V4Cu2C (Fd-3m)

The starting structure is that of Ta4Co2C (Fd-3m), with Ta replaced by V, and Co replaced by Cu.

Method
VASP relaxed the atoms and the lattice in PBE, with PBE PAW potentials (C, V_pv, Cu), a 520 eV cutoff, Gaussian smearing of 0.1 eV and 4×4×4 k-points along the computed cell's own vectors. The spins are collinear and spin–orbit coupling is left out, so no moment has an orbital part. An atom's moment is the part within a sphere round it, so the atoms' moments needn't add up to the cell's.

Computing times, on virtual CPUs of a shared server
Method | k-points | Work | Runs | Total CPU time
PBE (VASP) | 4×4×4 | 1 cell of 28 atoms, relaxed | 2 | 86 min
A total includes any relaxation, mostly from another method's geometry, and further runs for band edges, spin states, other properties or references, whose cells and meshes can differ.

The PBE formation energy is against the pure elements, each relaxed by the same method, and has no fitted corrections. In a test on known compounds, such values lay typically 0.05 eV per atom from measured enthalpies, and over 0.18 in one case of ten. It doesn't show whether the crystal is stable against other compounds.

Results
Property | Method and value
Net spin moment of the 28-atom cell | PBE gives 0.00 μB
Formation energy | PBE gives −0.109 eV/atom
Volume | PBE gives 11.94 Å³ per atom

In PBE the state given has no atom with a moment of 0.1 μB or more, and no gap or one of under 0.1 eV. Its spins started with sizes of 2.5 μB on V. The crystal was relaxed from a start with parallel spins. No antiparallel start was tried, and one might keep its moments. The relaxation kept the symmetry of the atoms and their starting spins. Any distortions of under 0.02 Å were then averaged out.

Structure
The crystal is cubic (Fd-3m). Its 28-atom cell in extended XYZ format, in Å:
28
Lattice="0 5.5084 5.5084 5.5084 0 5.5084 5.5084 5.5084 0" pbc="T T T"
C 6.886 4.131 4.131
C 4.131 6.886 4.131
C 4.131 4.131 6.886
C 6.886 6.886 6.886
V 1.377 4.131 4.131
V 4.131 1.377 4.131
V 4.131 4.131 1.377
V 1.377 1.377 1.377
V 5.508 5.508 3.492
V 5.508 5.508 7.525
V 5.508 3.492 5.508
V 5.508 7.525 5.508
V 3.492 5.508 5.508
V 7.525 5.508 5.508
V 8.263 8.263 10.279
V 8.263 8.263 6.246
V 8.263 10.279 8.263
V 8.263 6.246 8.263
V 10.279 8.263 8.263
V 6.246 8.263 8.263
Cu 10.092 6.433 6.433
Cu 6.433 10.092 6.433
Cu 6.433 6.433 10.092
Cu 10.092 10.092 10.092
Cu 3.679 7.338 7.338
Cu 7.338 3.679 7.338
Cu 7.338 7.338 3.679
Cu 3.679 3.679 3.679

Spin moments in μB, in the same order of atoms:
PBE: 0.00 0.00 0.00 0.00 0.00 0.00 0.00 0.00 0.00 0.00 0.00 0.00 0.00 0.00 0.00 0.00 0.00 0.00 0.00 0.00 0.00 0.00 0.00 0.00 0.00 0.00 0.00 0.00